BeHg2STe2 (P3m1)

This crystal was derived from MgHg2STe2 (P3m1; itself made from HgTe by substitution) by replacing Mg by Be.

How was it computed?
Structure relaxed by r2SCAN in our DFT code. Also run on that structure: the hybrid HSE06 (VASP). Relaxed separately: PBEsol (our DFT code).

Computing times, on virtual CPUs of a shared AMD EPYC server
Method | k-points | One run
r2SCAN (our DFT code) | 7×7×3 | 39 s on 1 CPU
PBEsol (our DFT code) | 7×7×3 | 16 s on 1 CPU
r2SCAN+SOC (our DFT code) | 7×7×3 | 72 s on 1 CPU
rMGGAC (VASP) | 7×7×3 | not given
r2SCAN0 (VASP) | 4×4×2 | not given
HSE06 (VASP) | 4×4×2 | not given
One run is the wall time to compute the 6-atom cell from scratch, at fixed geometry with those k-points, plus any analysis of its bands, orbitals and charges, which differs between methods. Semilocal runs correct the energies, forces and stresses of HSE06 (VASP) for a coarse k-mesh, and a single run's time leaves them out.

A machine-learned potential finds that this structure, once disturbed, distorts and gains at least 192 meV per atom. Spin-orbit coupling is left out of the properties listed below, though the crystal holds Hg and Te. The formation energy's elemental references include the S8 molecule. The HSE06 k-mesh is coarse, which can put its gap about 0.1 eV off.

Where are the atoms?
The crystal is trigonal (P3m1). Its primitive cell in POSCAR format:
BeHg2STe2
1.0
4.2581 0 0
-2.129 3.6876 0
0 0 10.7787
Be S Te Hg
1 1 2 2
Direct
0.6667 0.3333 0.6801
0 0 0.728
0.6667 0.3333 0.4585
0.3333 0.6667 0.0835
0 0 0.9616
0.3333 0.6667 0.3383

What is known of its stability?
At 0 K, PBEsol finds it unstable, with imaginary vibration at the zone centre (down to 50i cm⁻¹).

What does the calculation predict?
Property | r2SCAN | HSE06 | PBEsol
Band gap (eV) | 0.00 | 0.38 | 0.00
Formation energy (eV/atom) | −0.152 | n/a | −0.094
Volume per atom (Å³) | 28.21 | n/a | 27.42
Harmonic-mean electron mass (m_e) | n/a | 0.060 | n/a
Harmonic-mean hole mass (m_e) | n/a | 0.12 | n/a

It has no band gap in r2SCAN. r2SCAN0 typically makes a semiconductor's gap 0.7 eV too wide. The hybrid r2SCAN0 in the program VASP disagrees on the band gap, giving 1.23 eV. rMGGAC in the program VASP disagrees on the band gap, giving 0.73 eV.